Trigonal CoGe4 from first principles

This crystal was built from RhGe4 (P3121) by replacing Rh by Ru, then replacing Ru by Co.

We optimised the atoms and lattice with plane-wave r2SCAN, keeping the symmetry. For comparison we relaxed it with the hybrid HSE06 and PBEsol.

Computing times, on virtual CPUs of a shared AMD EPYC server
Method | k-points | One run
r2SCAN | 6×6×4 | 2.1 min on 1 CPU
PBEsol | 6×6×4 | 70 s on 1 CPU
r2SCAN+rVV10 | 6×6×4 | 99 s on 1 CPU
HSE06 | 6×6×4 | 1.9 min on 12 CPUs
PBEsol+DMFT (w2dynamics) | 6×6×4 | not given
One run is the wall time to compute the 15-atom cell from scratch, at fixed geometry with those k-points, plus any analysis of its bands, orbitals and charges, which differs between methods. DMFT's k-points and times are for primitive cells, which can have fewer atoms, and one run covers its bands and all the iterations of its loop.

The properties listed below are for a state with no moment on Co. HSE06 tends to make a metal's bands too wide and its moments too large, so a GGA is often nearer to measurement. The density of states is a broadened average over interpolated bands, and can be 20% or more from the value at the Fermi level itself.

Method | Formation energy (eV/atom) | Volume per atom (Å³) | Bulk modulus (GPa) | Density of states within 0.4 eV of E_F (states/eV per atom)
r2SCAN | 0.093 | 16.16 | 102 | 0.22
HSE06 | 0.107 | 15.97 | n/a | 0.17
PBEsol | −0.115 | 15.87 | 108 | 0.28

It has no band gap in r2SCAN, and the states at the Fermi level are mainly Ge p and Co d. It has none in HSE06 either. Dynamical mean-field theory (PBEsol+DMFT in w2dynamics; U = 7.3 eV and J = 0.88 eV on Co d) describes the paramagnet at 600 K. Such results depend on U and J. The paramagnet is a Fermi liquid. It has a mass enhancement of 1.1 and no large unscreened d moment.

At 0 K, PBEsol finds no imaginary vibration at the zone centre. In r2SCAN it is unstable against its elements.

The crystal is trigonal (P3121). Its primitive cell in fractional coordinates:
a, b, c = 6.055, 6.055, 7.634 Å; α, β, γ = 90°, 90°, 120°
Ge 0.0605 0 0.8333
Ge 0 0.0605 0.1667
Ge 0.9395 0.9395 0.5
Ge 0.6151 0 0.8333
Ge 0 0.6151 0.1667
Ge 0.3849 0.3849 0.5
Ge 0.2336 0.4924 0.9373
Ge 0.5076 0.7412 0.2706
Ge 0.2588 0.7664 0.604
Ge 0.4924 0.2336 0.0627
Ge 0.7412 0.5076 0.7294
Ge 0.7664 0.2588 0.396
Co 0.3185 0 0.3333
Co 0 0.3185 0.6667
Co 0.6815 0.6815 0